Relaxed structures: MgSe2

The crystal structure of MgSe2 was changed from Pnnm to C2/m or Pa-3. The composition was held, and the atoms and the lattice relaxed within each structure's symmetry.

MgSe2 (Pnnm), relaxed in PBEsol (VASP):
{"group": "Pnnm", "cell": {"a": 5.207, "b": 6.442, "c": 4.076}, "sites": [["Mg", "2a", 0, 0, 0], ["Se", "4g", 0.1843, 0.3901, 0]]}

MgSe2 (Pnnm), relaxed in r2SCAN+rVV10 (VASP):
{"group": "Pnnm", "cell": {"a": 5.23, "b": 6.46, "c": 4.056}, "sites": [["Mg", "2a", 0, 0, 0], ["Se", "4g", 0.1819, 0.3897, 0]]}

MgSe2 (Pnnm), relaxed in WC (SIESTA):
{"group": "Pnnm", "cell": {"a": 5.257, "b": 6.523, "c": 4.11}, "sites": [["Mg", "2a", 0, 0, 0], ["Se", "4g", 0.1865, 0.3881, 0]]}

MgSe2 (Pa-3), relaxed in PBEsol (VASP):
{"group": "Pa-3", "cell": {"a": 6.423}, "sites": [["Mg", "4a", 0, 0, 0], ["Se", "8c", 0.1072, 0.6072, 0.8928]]}

MgSe2 (Pa-3), relaxed in r2SCAN+rVV10 (VASP):
{"group": "Pa-3", "cell": {"a": 6.438}, "sites": [["Mg", "4a", 0, 0, 0], ["Se", "8c", 0.1066, 0.6066, 0.8934]]}

MgSe2 (Pa-3), relaxed in WC (SIESTA):
{"group": "Pa-3", "cell": {"a": 6.484}, "sites": [["Mg", "4a", 0, 0, 0], ["Se", "8c", 0.1089, 0.6089, 0.8911]]}
